Relaxed structures: ZrTiN2

In ZrTiN2, every Ti atom was replaced by V, Cr or Hf. Each began in the structure of ZrTiN2, and the atoms and the lattice relaxed within its symmetry.

ZrCrN2 (R-3m), spin-polarized, relaxed in LDA (VASP):
{"group": "R-3m", "cell": {"a": 3.119, "c": 13.981}, "sites": [["Cr", "3b", 0, 0, 0.5], ["N", "6c", 0, 0, 0.2413], ["Zr", "3a", 0, 0, 0]]}

ZrVN2 (R-3m), held on the lattice of ZrTiN2, relaxed in PBEsol (Quantum ESPRESSO):
{"group": "R-3m", "cell": {"a": 3.106, "c": 15.153}, "sites": [["N", "6c", 0, 0, 0.2434], ["V", "3b", 0, 0, 0.5], ["Zr", "3a", 0, 0, 0]]}

ZrVN2 (R-3m), held on the lattice of ZrTiN2, relaxed in LDA (VASP):
{"group": "R-3m", "cell": {"a": 3.088, "c": 15.074}, "sites": [["N", "6c", 0, 0, 0.243], ["V", "3b", 0, 0, 0.5], ["Zr", "3a", 0, 0, 0]]}
